Relaxed structures: ZnWO4

In ZnWO4, every O atom was replaced by S or Se. Each began in the structure of ZnWO4, and the atoms and the lattice relaxed within its symmetry.

ZnWO4 (C2/c), relaxed in rVV10 (our DFT code):
{"group": "C2/c", "cell": {"a": 6.541, "b": 12.686, "c": 4.827, "beta": 132.05}, "sites": [["O", "8f", 0.2235, 0.4547, 0.7579], ["O", "8f", 0.2298, 0.3235, 0.2735], ["W", "4e", 0, 0.4094, 0.25], ["Zn", "4e", 0, 0.1217, 0.75]]}

ZnWO4 (C2/c), relaxed in r2SCAN+rVV10 (our DFT code):
{"group": "C2/c", "cell": {"a": 6.425, "b": 12.383, "c": 4.757, "beta": 131.7}, "sites": [["O", "8f", 0.225, 0.4551, 0.7558], ["O", "8f", 0.2282, 0.3222, 0.2673], ["W", "4e", 0, 0.4086, 0.25], ["Zn", "4e", 0, 0.119, 0.75]]}

ZnWO4 (C2/c), relaxed in vdW-DF-cx (SIESTA):
{"group": "C2/c", "cell": {"a": 6.406, "b": 12.23, "c": 4.789, "beta": 130.73}, "sites": [["O", "8f", 0.2232, 0.3174, 0.2545], ["O", "8f", 0.2285, 0.4569, 0.7477], ["W", "4e", 0, 0.4065, 0.25], ["Zn", "4e", 0, 0.1126, 0.75]]}

ZnWS4 (C2/c), relaxed in rVV10 (our DFT code):
{"group": "C2/c", "cell": {"a": 7.555, "b": 16.518, "c": 5.636, "beta": 130.43}, "sites": [["S", "8f", 0.1893, 0.0748, 0.6842], ["S", "8f", 0.2086, 0.2895, 0.7301], ["W", "4e", 0, 0.1636, 0.75], ["Zn", "4e", 0, 0.3609, 0.25]]}

ZnWSe4 (C2/c), relaxed in rVV10 (our DFT code):
{"group": "C2/c", "cell": {"a": 7.906, "b": 17.441, "c": 5.878, "beta": 129.84}, "sites": [["Se", "8f", 0.1851, 0.0725, 0.6753], ["Se", "8f", 0.2088, 0.2878, 0.7269], ["W", "4e", 0, 0.1639, 0.75], ["Zn", "4e", 0, 0.3638, 0.25]]}
